Relaxed structures: VFe3N

Biaxial strain was applied to VFe3N in the (110) plane. Positive strain is tensile. The atoms and the rest of the lattice relaxed, so that the only stress is the imposed one.

VFe3N (P4/mmm), -0.5% biaxial strain in the (110) plane, spin-polarized, relaxed in PBEsol (Quantum ESPRESSO) (doubtful):
{"group": "Cmmm", "cell": {"a": 5.154, "b": 5.194, "c": 3.813}, "sites": [["Fe", "2a", 0, 0, 0], ["Fe", "4f", 0.25, 0.25, 0.5], ["N", "2c", 0, 0.5, 0.5], ["V", "2b", 0, 0.5, 0]]}

VFe3N (P4/mmm), -1% biaxial strain in the (110) plane, spin-polarized, relaxed in PBEsol (Quantum ESPRESSO) (doubtful):
{"group": "Cmmm", "cell": {"a": 5.128, "b": 5.215, "c": 3.794}, "sites": [["Fe", "2a", 0, 0, 0], ["Fe", "4f", 0.25, 0.25, 0.5], ["N", "2c", 0, 0.5, 0.5], ["V", "2b", 0, 0.5, 0]]}

VFe3N (P4/mmm), -1.5% biaxial strain in the (110) plane, spin-polarized, relaxed in PBEsol (Quantum ESPRESSO) (doubtful):
{"group": "Cmmm", "cell": {"a": 5.102, "b": 5.236, "c": 3.775}, "sites": [["Fe", "2a", 0, 0, 0], ["Fe", "4f", 0.25, 0.25, 0.5], ["N", "2c", 0, 0.5, 0.5], ["V", "2b", 0, 0.5, 0]]}

VFe3N (P4/mmm), -1.5% biaxial strain in the (110) plane, other dimensions held, spin-polarized, relaxed in PBEsol (Quantum ESPRESSO) (doubtful):
{"group": "Cmmm", "cell": {"a": 5.102, "b": 5.18, "c": 3.775}, "sites": [["Fe", "2a", 0, 0, 0], ["Fe", "4f", 0.25, 0.25, 0.5], ["N", "2c", 0, 0.5, 0.5], ["V", "2b", 0, 0.5, 0]]}
